In6GaAlAs8 (R3m)

In6GaAlAs8 was derived from In6GaAlP8 (R3m; itself made from InP by substitution) by replacing P by As.

Structure relaxed by r2SCAN in a DFT program. Also run on that structure: the hybrid HSE06.

Computing times, on virtual CPUs of a shared AMD EPYC server
Method | k-points | One run
r2SCAN | 8×8×8 | 2.8 min on 6 CPUs
HSE06 | 4×4×4 | 64 s on 8 CPUs
HISS+SOC | 4×4×4 | 7.1 min on 16 CPUs
One run is the wall time to compute the 16-atom cell from scratch, at fixed geometry with those k-points, plus any analysis of its bands, orbitals and charges, which differs between methods.

For the thermal conductivity, force constants were fitted to randomly displaced supercells, with k-meshes of their own, for the phonons' Boltzmann equation with three-phonon, four-phonon and isotope scattering. The crystal is perfect, ordered and at its 0 K volume, and conduction and scattering by electrons are left out. With r2SCAN or PBEsol, half of about 90 measured crystals came within a fifth and nine in ten within a factor of 2, not counting the softest and most anharmonic, for which no value is given. Where a gap was too narrow for Born charges, long-range dipole forces are left out, which in tests changed a value by up to about 10%. A random alloy can conduct several times less than an ordered one, and tens of times less if its masses differ widely. A learned potential lacks long-range dipole forces, and is typically 10 to 25% from DFT.

The crystal is trigonal (R3m). Its primitive cell in fractional coordinates:
a, b, c = 4.242, 4.242, 27.87 Å; α, β, γ = 94.36°, 94.36°, 60°
Al 0.4989 0.4989 0.4967
As 0.0328 0.0328 0.0983
As 0.4091 0.4091 0.2273
As 0.7807 0.7807 0.3421
As 0.157 0.157 0.4711
As 0.5283 0.5283 0.585
As 0.9044 0.9044 0.7133
As 0.2805 0.2805 0.8416
As 0.6567 0.6567 0.97
Ga 0.7513 0.7513 0.2538
In 0.0011 0.0011 0.0034
In 0.3773 0.3773 0.1318
In 0.1251 0.1251 0.3754
In 0.8728 0.8728 0.6184
In 0.2489 0.2489 0.7467
In 0.625 0.625 0.875

At 0 K, r2SCAN finds no imaginary vibration at the zone centre.

Property | r2SCAN | HSE06
Band gap (eV) | 0.19 | 0.51
Formation energy (eV/atom) | −0.408 | n/a
Volume per atom (Å³) | 27.04 | n/a
Mean lattice thermal conductivity at 300 K (W/(m K)) | 15.0 | n/a

The r2SCAN gap is so narrow that the bands may be crossed or inverted. PBEsol in a DFT program disagrees on the formation energy, giving −0.221 eV/atom. The machine-learned potential PET-OMAD-S disagrees on the formation energy, giving −0.223 eV/atom.